Computed properties of Sr2ScLaIr (P4/mmm)

This crystal was derived from Sr2CaLaIr (P4/mmm) by replacing Ca by Sc.

The geometry is from r2SCAN (our DFT code, 500 eV cutoff) under symmetry constraints. Values from the hybrid HSE06 (our DFT code) follow a separate relaxation.

Computing times, on virtual CPUs of a shared AMD EPYC server
Method | k-points | One run
r2SCAN (our DFT code) | 7×7×7 | 45 s on 1 CPU
revTPSS (VASP) | 7×7×7 | not given
r2SCAN-L (VASP) | 7×7×7 | not given
HISS (our DFT code) | 6×6×6 | 80 s on 4 CPUs
HSE06 (our DFT code) | 6×6×6 | 62 s on 4 CPUs
One run is the wall time to compute the 5-atom cell from scratch, at fixed geometry with those k-points, plus any analysis of its bands, orbitals and charges, which differs between methods.

The plasma energy is the unscreened one, from the bands' slopes on the Fermi surface, which was sampled on a fine grid of its own, and not on the k-mesh. It is not the plasmon's energy, which is shifted by transitions between bands. Among metals that have been measured, Drude fits to optical data mostly come within 10% of such values for simple and noble metals. They are up to about 40% lower for transition metals and their compounds, and lower still for strongly correlated ones. The mean over directions is a root mean square. Spin-orbit coupling can matter with Ir: in tests on metals with 5d elements, it lowered the plasma energy by 5% typically and 17% at most. The product ρλ of resistivity and mean free path follows from the Fermi surface alone, which was sampled on a fine grid of its own, and not on the k-mesh. It assumes one mean free path λ for all electrons, and gives neither ρ nor λ by itself. The smaller it is, the less resistivity a thin film's or wire's surfaces add. As a guide to real films it is rough: among metals that have been measured, fits to resistivity against thickness match it for some, and are larger for most, at times tenfold. The mean over directions is a harmonic one. Spin-orbit coupling can matter with Ir: in tests on W and Pt, it raised ρλ by 10 to 25%. HSE06 tends to make a metal's bands too wide and its moments too large, so a GGA is often nearer to measurement.

Method | Formation energy (eV/atom) | Volume per atom (Å³) | Drude plasma energy (mean over directions), in eV | Resistivity times mean free path, ρλ (mean over directions), in 10⁻¹⁶ Ω m²
r2SCAN | 0.031 | 38.11 | 2.41 | 28.5
HSE06 | 0.068 | 38.07 | n/a | n/a

It has no band gap in r2SCAN. It has none in HISS or HSE06 either. RevTPSS in the program VASP disagrees on the formation energy, giving 0.189 eV/atom. Local-orbital BLYP in the program SIESTA disagrees on the formation energy, giving −0.090 eV/atom.

At 0 K, PBEsol in our DFT code finds an imaginary vibration in a supercell of 40 atoms, which may only come from too few k-points, though PBEsol in the program VASP finds no imaginary vibration at the zone centre. In r2SCAN it is unstable against its elements.

data_Sr2ScLaIr
_symmetry_space_group_name_H-M 'P4/mmm'
_symmetry_Int_Tables_number 123
_cell_length_a 5.909
_cell_length_b 5.909
_cell_length_c 5.456
_cell_angle_alpha 90
_cell_angle_beta 90
_cell_angle_gamma 90
loop_
_atom_site_label
_atom_site_fract_x
_atom_site_fract_y
_atom_site_fract_z
Sc1 0 0 0
Sr1 0 0.5 0.5
La1 0.5 0.5 0
Ir1 0.5 0.5 0.5